Relaxed structures: Hf2Nb3CrN6

In Hf2Nb3CrN6, every Hf atom was replaced by Ti or Zr. Each began in the structure of Hf2Nb3CrN6, and the atoms and the lattice relaxed within its symmetry.

Hf2Nb3CrN6 (P3m1), spin-polarized, unstable to distortion according to a learned potential, relaxed in r2SCAN (doubtful):
{"group": "P3m1", "cell": {"a": 3.125, "c": 15.247}, "sites": [["Cr", "1a", 0, 0, 0.5844], ["Hf", "1a", 0, 0, 0.0794], ["Hf", "1b", "1/3", "2/3", 0.2582], ["N", "1a", 0, 0, 0.3395], ["N", "1a", 0, 0, 0.8261], ["N", "1b", "1/3", "2/3", 0.5116], ["N", "1b", "1/3", "2/3", 0.9957], ["N", "1c", "2/3", "1/3", 0.1684], ["N", "1c", "2/3", "1/3", 0.6593], ["Nb", "1b", "1/3", "2/3", 0.7454], ["Nb", "1c", "2/3", "1/3", 0.4223], ["Nb", "1c", "2/3", "1/3", 0.9099]]}

Ti2Nb3CrN6 (P3m1), spin-polarized, unstable to distortion according to a learned potential, relaxed in PBEsol:
{"group": "P3m1", "cell": {"a": 3.024, "c": 14.789}, "sites": [["Cr", "1a", 0, 0, 0.5823], ["N", "1a", 0, 0, 0.33], ["N", "1a", 0, 0, 0.8302], ["N", "1b", "1/3", "2/3", 0.0082], ["N", "1b", "1/3", "2/3", 0.5074], ["N", "1c", "2/3", "1/3", 0.1691], ["N", "1c", "2/3", "1/3", 0.6539], ["Nb", "1b", "1/3", "2/3", 0.7429], ["Nb", "1c", "2/3", "1/3", 0.4172], ["Nb", "1c", "2/3", "1/3", 0.92], ["Ti", "1a", 0, 0, 0.0867], ["Ti", "1b", "1/3", "2/3", 0.2519]]}

Ti2Nb3CrN6 (P3m1), spin-polarized, unstable to distortion according to a learned potential, relaxed in r2SCAN:
{"group": "P3m1", "cell": {"a": 3.04, "c": 15.05}, "sites": [["Cr", "1a", 0, 0, 0.5809], ["N", "1a", 0, 0, 0.3263], ["N", "1a", 0, 0, 0.8339], ["N", "1b", "1/3", "2/3", 0.0098], ["N", "1b", "1/3", "2/3", 0.5043], ["N", "1c", "2/3", "1/3", 0.1685], ["N", "1c", "2/3", "1/3", 0.6561], ["Nb", "1b", "1/3", "2/3", 0.7472], ["Nb", "1c", "2/3", "1/3", 0.4123], ["Nb", "1c", "2/3", "1/3", 0.9224], ["Ti", "1a", 0, 0, 0.0858], ["Ti", "1b", "1/3", "2/3", 0.2525]]}

Zr2Nb3CrN6 (P3m1), spin-polarized, unstable to distortion according to a learned potential, relaxed in r2SCAN:
{"group": "P3m1", "cell": {"a": 3.139, "c": 15.289}, "sites": [["Cr", "1a", 0, 0, 0.5847], ["N", "1a", 0, 0, 0.3454], ["N", "1a", 0, 0, 0.8243], ["N", "1b", "1/3", "2/3", 0.5129], ["N", "1b", "1/3", "2/3", 0.9895], ["N", "1c", "2/3", "1/3", 0.1688], ["N", "1c", "2/3", "1/3", 0.6597], ["Nb", "1b", "1/3", "2/3", 0.7459], ["Nb", "1c", "2/3", "1/3", 0.4246], ["Nb", "1c", "2/3", "1/3", 0.9068], ["Zr", "1a", 0, 0, 0.0791], ["Zr", "1b", "1/3", "2/3", 0.2584]]}

Ti2Nb3CrN6 (P3m1), held on the lattice of Hf2Nb3CrN6, spin-polarized, relaxed in PBEsol:
{"group": "P3m1", "cell": {"a": 3.106, "c": 14.994}, "sites": [["Cr", "1a", 0, 0, 0.5839], ["N", "1a", 0, 0, 0.3299], ["N", "1a", 0, 0, 0.8308], ["N", "1b", "1/3", "2/3", 0.0071], ["N", "1b", "1/3", "2/3", 0.5053], ["N", "1c", "2/3", "1/3", 0.1686], ["N", "1c", "2/3", "1/3", 0.6555], ["Nb", "1b", "1/3", "2/3", 0.7444], ["Nb", "1c", "2/3", "1/3", 0.4152], ["Nb", "1c", "2/3", "1/3", 0.9204], ["Ti", "1a", 0, 0, 0.0852], ["Ti", "1b", "1/3", "2/3", 0.2537]]}

Ti2Nb3CrN6 (P3m1), held on the lattice of Hf2Nb3CrN6, spin-polarized, relaxed in r2SCAN:
{"group": "P3m1", "cell": {"a": 3.124, "c": 15.254}, "sites": [["Cr", "1a", 0, 0, 0.5812], ["N", "1a", 0, 0, 0.3269], ["N", "1a", 0, 0, 0.834], ["N", "1b", "1/3", "2/3", 0.0083], ["N", "1b", "1/3", "2/3", 0.5033], ["N", "1c", "2/3", "1/3", 0.168], ["N", "1c", "2/3", "1/3", 0.6581], ["Nb", "1b", "1/3", "2/3", 0.7488], ["Nb", "1c", "2/3", "1/3", 0.4112], ["Nb", "1c", "2/3", "1/3", 0.922], ["Ti", "1a", 0, 0, 0.0848], ["Ti", "1b", "1/3", "2/3", 0.2534]]}
